Ca3Ag2Ga (P4/mmm)

The starting structure is a calculated one from the Alexandria database (agm003437425).

Method
The geometry is from r2SCAN (our DFT code, 500 eV cutoff) under symmetry constraints. Values from PBEsol (our DFT code), the machine-learned potential PET-OMAD-S and the hybrid HSE06 (our DFT code) follow a separate relaxation.

Computing times, on virtual CPUs of a shared AMD EPYC server
Method | k-points | One run
r2SCAN (our DFT code) | 10×10×3 | 36 s on 1 CPU
r2SCAN (VASP) | 10×10×3 | not given
PBEsol (our DFT code) | 10×10×3 | 20 s on 1 CPU
r2SCAN+SOC (our DFT code) | 10×10×3 | 68 s on 1 CPU
HSE06 (our DFT code) | 10×10×3 | 41 s on 6 CPUs
PET-OMAD-S | n/a | under 1 s on 1 CPU
One run is the wall time to compute the 6-atom cell from scratch, at fixed geometry with those k-points, plus any analysis of its bands, orbitals and charges, which differs between methods.

HSE06 tends to make a metal's bands too wide and its moments too large, so a GGA is often nearer to measurement. The density of states is a broadened average over interpolated bands, and can be 20% or more from the value at the Fermi level itself.

Structure
Tetragonal, P4/mmm (No. 123), with a = 3.616 Å, c = 11.363 Å
Ca 1a (0, 0, 0), 2g (0, 0, 0.3351)
Ga 1d (1/2, 1/2, 1/2)
Ag 2h (1/2, 1/2, 0.1680)

Properties
Formation energy (eV/atom): r2SCAN gives −0.351, PBEsol gives −0.345, PET-OMAD-S gives −0.339, HSE06 gives −0.315
Bulk modulus (GPa): PBEsol gives 42, PET-OMAD-S gives 40, HSE06 gives 36
Density of states within 0.4 eV of E_F (states/eV per atom): r2SCAN gives 0.55, PBEsol gives 0.59, HSE06 gives 0.48
Shear modulus (GPa): PET-OMAD-S gives 21

Stability
At 0 K, PBEsol finds no imaginary vibration at the zone centre, though PET-OMAD-S finds it unstable, with imaginary vibration in a supercell of 24 atoms (down to 37i cm⁻¹).